Relaxed structures: WTiO4

In WTiO4, a fraction x of the W atoms was replaced by Nb. Every composition used one cell of 12 atoms with 2 of these sites, and the atoms and the lattice relaxed.

WTiO4 (Cm), relaxed in r2SCAN:
{"group": "Cm", "cell": {"a": 12.732, "b": 3.814, "c": 6.564, "beta": 110.81}, "sites": [["O", "2a", 0.0639, 0, 0.3429], ["O", "2a", 0.1317, 0.5, 0.6681], ["O", "2a", 0.1432, 0, 0.9827], ["O", "2a", 0.2336, 0.5, 0.3562], ["O", "2a", 0.2628, 0, 0.6584], ["O", "2a", 0.3547, 0.5, 0.0055], ["O", "2a", 0.3653, 0, 0.3259], ["O", "2a", 0.4415, 0.5, 0.6752], ["Ti", "2a", 0.1999, 0, 0.2652], ["Ti", "2a", 0.4074, 0.5, 0.3397], ["W", "2a", 0.0907, 0, 0.6592], ["W", "2a", 0.3052, 0.5, 0.7211]]}

NbWTi2O8 (Cm), relaxed in r2SCAN:
{"group": "Cm", "cell": {"a": 12.533, "b": 3.848, "c": 6.598, "beta": 110.49}, "sites": [["Nb", "2a", 0.197, 0, 0.2736], ["O", "2a", 0.0574, 0, 0.3225], ["O", "2a", 0.1287, 0.5, 0.6689], ["O", "2a", 0.148, 0, 0.9868], ["O", "2a", 0.2331, 0.5, 0.3504], ["O", "2a", 0.2665, 0, 0.6554], ["O", "2a", 0.3517, 0.5, 0.0167], ["O", "2a", 0.3898, 0, 0.3397], ["O", "2a", 0.4342, 0.5, 0.655], ["Ti", "2a", 0.0932, 0, 0.6604], ["Ti", "2a", 0.2979, 0.5, 0.7352], ["W", "2a", 0.4025, 0.5, 0.3354]]}

NbTiO4 (Cm), unstable to distortion according to a learned potential, relaxed in r2SCAN:
{"group": "Cm", "cell": {"a": 12.014, "b": 3.967, "c": 6.632, "beta": 106.0}, "sites": [["Nb", "2a", 0.1074, 0, 0.7091], ["Nb", "2a", 0.292, 0.5, 0.7166], ["O", "2a", 0.0625, 0, 0.3691], ["O", "2a", 0.1132, 0.5, 0.6958], ["O", "2a", 0.1467, 0, 0.0045], ["O", "2a", 0.2364, 0.5, 0.3443], ["O", "2a", 0.271, 0, 0.6455], ["O", "2a", 0.3575, 0.5, 0.9962], ["O", "2a", 0.371, 0, 0.3058], ["O", "2a", 0.4374, 0.5, 0.6243], ["Ti", "2a", 0.2062, 0, 0.2872], ["Ti", "2a", 0.3987, 0.5, 0.3016]]}

NbTiO4 (Cm), unstable to distortion according to a learned potential, relaxed in PBEsol:
{"group": "Cm", "cell": {"a": 11.964, "b": 3.971, "c": 6.579, "beta": 106.08}, "sites": [["Nb", "2a", 0.2103, 0, 0.289], ["Nb", "2a", 0.3928, 0.5, 0.2928], ["O", "2a", 0.0628, 0, 0.3745], ["O", "2a", 0.1276, 0.5, 0.6927], ["O", "2a", 0.1453, 0, 0.0049], ["O", "2a", 0.2267, 0.5, 0.3502], ["O", "2a", 0.2641, 0, 0.6549], ["O", "2a", 0.3514, 0.5, 0.9949], ["O", "2a", 0.3881, 0, 0.3031], ["O", "2a", 0.4372, 0.5, 0.6319], ["Ti", "2a", 0.1019, 0, 0.7004], ["Ti", "2a", 0.2919, 0.5, 0.7108]]}
